TaNbMo2Al12 (Pmmm)

The starting structure is that of NbMoAl6 (P4/mmm), with half of the Nb replaced by Ta in one ordered arrangement.

Method
VASP relaxed the cell in r2SCAN, with PBE PAW potentials (Al, Nb_sv, Mo_sv, Ta_pv), a 450 eV cutoff, Gaussian smearing of 0.1 eV. A copy was also relaxed with PBEsol (VASP) and the machine-learned potential MACE-MPA-0.

Computing times, on virtual CPUs of a shared Intel Xeon server
Method | k-points | One run
r2SCAN (VASP) | 8×4×4 | 5 min on 2 CPUs
PBEsol (VASP) | 8×4×4 | 3.8 min on 2 CPUs
revTPSS (VASP) | 8×4×4 | 11 min on 2 CPUs
MACE-MPA-0 | n/a | under 1 s on 1 CPU
One run is the wall time to compute the 16-atom cell from scratch, at fixed geometry with those k-points, plus any analysis of its bands, orbitals and charges, which differs between methods.

The density of states is a broadened average over interpolated bands, and can be 20% or more from the value at the Fermi level itself.

Structure
{"space_group": "Pmmm (No. 47)", "abc_angstrom": [3.791, 7.66, 8.412], "angles": [90, 90, 90], "sites": [["Al", "1f", 0.5, 0.5, 0], ["Al", "2n", 0, 0.2509, 0.5], ["Al", "4v", 0.5, 0.2487, 0.2469], ["Al", "2r", 0, 0.5, 0.2443], ["Al", "1b", 0.5, 0, 0], ["Al", "2q", 0, 0, 0.2495], ["Nb", "1h", 0.5, 0.5, 0.5], ["Mo", "2m", 0, 0.2384, 0], ["Ta", "1d", 0.5, 0, 0.5]]}

Stability
At 0 K, MACE-MPA-0 finds no imaginary vibration in a supercell of 32 atoms.

Properties
Property | Method and value
Formation energy (eV/atom) | r2SCAN gives −0.370, PBEsol gives −0.321, MACE-MPA-0 gives −0.361
Volume per atom (Å³) | r2SCAN gives 15.27, PBEsol gives 15.24, MACE-MPA-0 gives 14.98
Bulk modulus (GPa) | MACE-MPA-0 gives 159
Density of states within 0.4 eV of E_F (states/eV per atom) | r2SCAN gives 0.37, PBEsol gives 0.41

It has no band gap in r2SCAN.